Be3PbS4 (P-43m)

This crystal was derived from Mg3ZnS4 (P-43m) by replacing Mg by Be, then replacing Zn by Pb.

We optimised the atoms and lattice with plane-wave PBEsol in VASP, keeping the symmetry. For comparison we relaxed it with the hybrid HSE06 (VASP), the machine-learned potential PET-OMat-S and r2SCAN (VASP).

Computing times, on virtual CPUs of a shared AMD EPYC server
Method | k-points | One run
PBEsol (VASP) | 5×5×5 | 27 s on 1 CPU
r2SCAN (VASP) | 5×5×5 | 1.9 min on 1 CPU
MS-PBEl (VASP) | 5×5×5 | 88 s on 1 CPU
DD-r2SCANH (VASP) | 3×3×3 | 69 s on 2 CPUs
HSE06 (VASP) | 3×3×3 | 1.7 min on 2 CPUs
PET-OMat-S | n/a | under 1 s on 1 CPU
One run is the wall time to compute the 8-atom cell from scratch, at fixed geometry with those k-points, plus any analysis of its bands, orbitals and charges, which differs between methods. One run of DD-r2SCANH (VASP) leaves out the run for its permittivity. Semilocal runs correct the energies, forces and stresses of HSE06 (VASP) for a coarse k-mesh, and a single run's time leaves them out.

A machine-learned potential finds that this structure, once disturbed, distorts and gains at least 27 meV per atom. Spin-orbit coupling is left out of the properties listed below, though the crystal holds Pb. The formation energy's elemental references include the S8 molecule. The HSE06 k-mesh is coarse, which can put its gap about 0.05 eV off.

The crystal is cubic (P-43m). Its primitive cell in extended XYZ format, in Å:
8
Lattice="5.2942 0 0 0 5.2942 0 0 0 5.2942" pbc="T T T"
Be 0 2.647 2.647
Be 2.647 0 2.647
Be 2.647 2.647 0
S 1.534 1.534 1.534
S 1.534 3.761 3.761
S 3.761 3.761 1.534
S 3.761 1.534 3.761
Pb 0 0 0

Be has 4 S at 2.20 Å; Pb has 4 S at 2.66 Å.

Property | PBEsol | HSE06 | PET-OMat-S | r2SCAN
Band gap (eV) | 0.73 | 1.47 | n/a | 1.16
Formation energy (eV/atom) | −0.594 | −0.623 | −0.578 | −0.699
Volume per atom (Å³) | 18.55 | 18.88 | 19.23 | 19.01
Mean static permittivity | 11.5 | n/a | n/a | n/a
Harmonic-mean electron mass (m_e) | 0.655 | n/a | n/a | 0.648
Harmonic-mean hole mass (m_e) | 0.58 | n/a | n/a | 0.65

In PBEsol the gap is indirect; the valence edge is mainly S p and Pb s.

At 0 K, PBEsol finds it unstable against strain, though HSE06 finds no imaginary vibration at the zone centre.